Relaxed structures: MoSi2

A uniaxial stress strained MoSi2 along [1-100]. Positive strain is tensile. The atoms and the rest of the lattice relaxed, so that the only stress is the imposed one.

MoSi2 (P6222), +0.8% uniaxial strain along [1-100], relaxed in PBEsol (VASP):
{"group": "C222", "cell": {"a": 4.572, "b": 7.99, "c": 6.557}, "sites": [["Mo", "2b", 0, 0.5, 0], ["Mo", "4k", 0.25, 0.25, 0.3333], ["Si", "4g", 0, 0.164, 0], ["Si", "8l", 0.2463, 0.0821, 0.6666]]}

MoSi2 (P6222), +1.6% uniaxial strain along [1-100], relaxed in PBEsol (VASP):
{"group": "C222", "cell": {"a": 4.568, "b": 8.053, "c": 6.543}, "sites": [["Mo", "2b", 0, 0.5, 0], ["Mo", "4k", 0.25, 0.25, 0.3333], ["Si", "4g", 0, 0.1638, 0], ["Si", "8l", 0.2463, 0.0822, 0.6666]]}

MoSi2 (P6222), +2.4% uniaxial strain along [1-100], relaxed in PBEsol (VASP):
{"group": "C222", "cell": {"a": 4.564, "b": 8.117, "c": 6.53}, "sites": [["Mo", "2b", 0, 0.5, 0], ["Mo", "4k", 0.25, 0.25, 0.3333], ["Si", "4g", 0, 0.1635, 0], ["Si", "8l", 0.2464, 0.0823, 0.6666]]}

MoSi2 (P6222), +2.4% uniaxial strain along [1-100], other dimensions held, relaxed in PBEsol (VASP):
{"group": "C222", "cell": {"a": 4.576, "b": 8.117, "c": 6.57}, "sites": [["Mo", "2b", 0, 0.5, 0], ["Mo", "4k", 0.25, 0.25, 0.3333], ["Si", "4g", 0, 0.1636, 0], ["Si", "8l", 0.2465, 0.0823, 0.6666]]}
